Relaxed structures: WVS3Se

One point defect at a time was put into WVS3Se: V vacancy (next to 3 S and 3 Se); Se interstitial. The perfect cell has 36 atoms. Its lattice was held, and the atoms relaxed.

A neutral V vacancy (next to 3 S and 3 Se) in WVS3Se (P3m1), 36-atom cell, spin-polarized, relaxed in r2SCAN+D3(BJ):
{"group": "P31m", "cell": {"a": 5.546, "c": 24.745}, "sites": [["S", "1a", 0, 0, 0.3138], ["S", "1a", 0, 0, 0.8111], ["S", "1a", 0, 0, 0.9361], ["S", "2b", "1/3", "2/3", 0.3146], ["S", "2b", "1/3", "2/3", 0.8111], ["S", "2b", "1/3", "2/3", 0.9363], ["S", "3c", 0, 0.6667, 0.6889], ["S", "3c", 0, 0.6667, 0.5703], ["S", "3c", 0, 0.6771, 0.0597], ["Se", "1a", 0, 0, 0.4455], ["Se", "2b", "1/3", "2/3", 0.4454], ["Se", "3c", 0, 0.4206, 0.1844], ["V", "1a", 0, 0, 0.6296], ["V", "2b", "1/3", "2/3", 0.1062], ["V", "2b", "1/3", "2/3", 0.6296], ["W", "3c", 0, 0.6666, 0.8737], ["W", "3c", 0, 0.6672, 0.3764]]}

A neutral V vacancy (next to 3 S and 3 Se) in WVS3Se (P3m1), 36-atom cell, spin-polarized, relaxed in rVV10:
{"group": "P31m", "cell": {"a": 5.628, "c": 24.854}, "sites": [["S", "1a", 0, 0, 0.3132], ["S", "1a", 0, 0, 0.8101], ["S", "1a", 0, 0, 0.9364], ["S", "2b", "1/3", "2/3", 0.3141], ["S", "2b", "1/3", "2/3", 0.8101], ["S", "2b", "1/3", "2/3", 0.9366], ["S", "3c", 0, 0.6667, 0.6893], ["S", "3c", 0, 0.6667, 0.5701], ["S", "3c", 0, 0.6785, 0.0596], ["Se", "1a", 0, 0, 0.4467], ["Se", "2b", "1/3", "2/3", 0.4466], ["Se", "3c", 0, 0.4151, 0.185], ["V", "1a", 0, 0, 0.6298], ["V", "2b", "1/3", "2/3", 0.1057], ["V", "2b", "1/3", "2/3", 0.6297], ["W", "3c", 0, 0.6666, 0.8733], ["W", "3c", 0, 0.6672, 0.3764]]}

A neutral Se interstitial in WVS3Se (P3m1), 36-atom cell, spin-polarized, relaxed in r2SCAN+D3(BJ):
{"group": "P31m", "cell": {"a": 5.546, "c": 24.745}, "sites": [["S", "1a", 0, 0, 0.0945], ["S", "1a", 0, 0, 0.5649], ["S", "1a", 0, 0, 0.682], ["S", "2b", "1/3", "2/3", 0.0853], ["S", "2b", "1/3", "2/3", 0.5649], ["S", "2b", "1/3", "2/3", 0.6821], ["S", "3c", 0, 0.3322, 0.7913], ["S", "3c", 0, 0.3329, 0.3231], ["S", "3c", 0, 0.3385, 0.9154], ["Se", "1a", 0, 0, 0.0109], ["Se", "1a", 0, 0, 0.2073], ["Se", "2b", "1/3", "2/3", 0.2117], ["Se", "3c", 0, 0.3334, 0.4532], ["V", "3c", 0, 0.3334, 0.6236], ["V", "3c", 0, 0.3515, 0.1452], ["W", "1a", 0, 0, 0.3847], ["W", "1a", 0, 0, 0.8539], ["W", "2b", "1/3", "2/3", 0.3846], ["W", "2b", "1/3", "2/3", 0.853]]}

A neutral Se interstitial in WVS3Se (P3m1), 36-atom cell, spin-polarized, relaxed in rVV10:
{"group": "P31m", "cell": {"a": 5.628, "c": 24.854}, "sites": [["S", "1a", 0, 0, 0.0945], ["S", "1a", 0, 0, 0.565], ["S", "1a", 0, 0, 0.6824], ["S", "2b", "1/3", "2/3", 0.0841], ["S", "2b", "1/3", "2/3", 0.565], ["S", "2b", "1/3", "2/3", 0.6825], ["S", "3c", 0, 0.3322, 0.7909], ["S", "3c", 0, 0.3329, 0.3227], ["S", "3c", 0, 0.3393, 0.9163], ["Se", "1a", 0, 0, 0.0095], ["Se", "1a", 0, 0, 0.2074], ["Se", "2b", "1/3", "2/3", 0.2117], ["Se", "3c", 0, 0.3334, 0.4543], ["V", "3c", 0, 0.3334, 0.6238], ["V", "3c", 0, 0.3529, 0.1444], ["W", "1a", 0, 0, 0.3848], ["W", "1a", 0, 0, 0.8542], ["W", "2b", "1/3", "2/3", 0.3847], ["W", "2b", "1/3", "2/3", 0.8532]]}
